Orthorhombic SmFe2BSi from first principles

The starting structure is that of TmRu2SiC (Cmcm), with Tm replaced by Sm, Ru replaced by Fe, and C replaced by B.

VASP relaxed the atoms and the lattice in PBE, with PBE PAW potentials (B, Si, Fe_pv, Sm_3), a 520 eV cutoff, Gaussian smearing of 0.1 eV and 7×7×4 k-points along the computed cell's own vectors. The spins are collinear and spin–orbit coupling is left out, so no moment has an orbital part. An atom's moment is the part within a sphere round it, so the atoms' moments needn't add up to the cell's. In a test, such moments on V to Ni lay typically 0.2 to 0.4 μB from measured ordered moments. In a test, a search of spin orders like the one below ended with antiparallel spins for three in four known antiferromagnets, and with parallel ones for seven in eight ferromagnets.

Computing times, on virtual CPUs of a shared Intel Xeon server
Method | k-points | Work | Runs | Total CPU time
PBE (VASP) | 7×7×4 | 1 cell of 10 atoms, relaxed | 6 | 93 min
A total includes any relaxation, mostly from another method's geometry, and further runs for band edges, spin states, other properties or references, whose cells and meshes can differ.

A machine-learned potential finds that the relaxed structure, once disturbed, distorts and gains about 10 meV per atom or more. The 4f electrons of Sm are frozen in the core, as in Sm³⁺, so no computed moment includes theirs. By Hund's rules the free ion has 0.71 μB, from spin and orbit together, and a crystal's field can lower that. The PBE formation energy is against the pure elements, each relaxed by the same method, and has no fitted corrections. In a test on known compounds, such values lay typically 0.05 eV per atom from measured enthalpies, and over 0.18 in one case of ten. It doesn't show whether the crystal is stable against other compounds.

Property | Method and value
Net spin moment of the 10-atom cell, without the 4f electrons of Sm | PBE gives 4.14 μB
Formation energy | PBE gives −0.410 eV/atom
Volume | PBE gives 14.20 Å³ per atom

In PBE the state given has parallel spins, and no gap or one of under 0.1 eV. Its spins started with sizes of 3 μB on Fe. The crystal was first relaxed from a start with parallel spins, and two other patterns of signs were then tried at that geometry. The first state is the one given. The nearest other had antiparallel spins that cancel, and lay 17 meV per atom of Fe above it. An order that wasn't tried may lie lower. The relaxation kept the symmetry of the atoms and their starting spins. Any distortions of under 0.02 Å were then averaged out.

The crystal is orthorhombic (Cmcm). Its 10-atom cell in JSON:
{"lattice_angstrom": [[1.9586, -5.2423, 0.0], [1.9586, 5.2423, 0.0], [0.0, 0.0, 6.917]], "species": ["B", "B", "Si", "Si", "Fe", "Fe", "Fe", "Fe", "Sm", "Sm"], "fractional": [[0.0, 0.0, 0.5], [0.0, 0.0, 0.0], [0.2673, 0.7327, 0.75], [0.7327, 0.2673, 0.25], [0.8244, 0.1756, 0.5664], [0.1756, 0.8244, 0.4336], [0.1756, 0.8244, 0.0664], [0.8244, 0.1756, 0.9336], [0.5505, 0.4495, 0.75], [0.4495, 0.5505, 0.25]]}

Spin moments in μB, without the 4f electrons of Sm, in the same order of atoms:
PBE: −0.12 −0.12 −0.04 −0.04 1.20 1.20 1.20 1.20 −0.07 −0.07